Trigonal InAlB2As4 from first principles

This crystal was built from InAlB2N4 (R3m; itself made from AlN by substitution) by replacing N by As.

Method
PBE: plane-wave DFT (VASP), gave the structure
PET-MAD-S 1.6: machine-learned potential, relaxed for itself

Computing times, on virtual CPUs of a shared server
Method | k-points | One run
PBE (VASP) | 11×11×11 | 4.4 min on 1 CPU
LAK (VASP) | 11×11×11 | 5.1 min on 4 CPUs
PET-MAD-S 1.6 | n/a | under 1 s on 1 CPU
One run is the wall time to compute the 8-atom cell from scratch, at fixed geometry with those k-points, plus any analysis of its bands, orbitals and charges, which differs between methods.

The density of states is a broadened average over interpolated bands, and can be 20% or more from the value at the Fermi level itself.

Structure
{"space_group": "R3m (No. 160, hexagonal axes)", "abc_angstrom": [3.797, 3.797, 38.308], "angles": [90, 90, 120], "sites": [["B", "3a", 0, 0, 0.0065], ["B", "3a", 0, 0, 0.7442], ["As", "3a", 0, 0, 0.6899], ["As", "3a", 0, 0, 0.4276], ["As", "3a", 0, 0, 0.1843], ["As", "3a", 0, 0, 0.9524], ["Al", "3a", 0, 0, 0.4925], ["In", "3a", 0, 0, 0.2527]]}

Properties
Method | Formation energy (eV/atom) | Volume per atom (Å³) | Bulk modulus (GPa) | Density of states at E_F (states/eV per atom)
PBE | 0.115 | 19.92 | n/a | 0.07
PET-MAD-S 1.6 | −0.003 | 19.31 | 82 | n/a

It has no band gap in PBE.

Stability
At 0 K, PET-MAD-S 1.6 finds no imaginary vibration in a supercell of 32 atoms. In PBE it is unstable against its elements.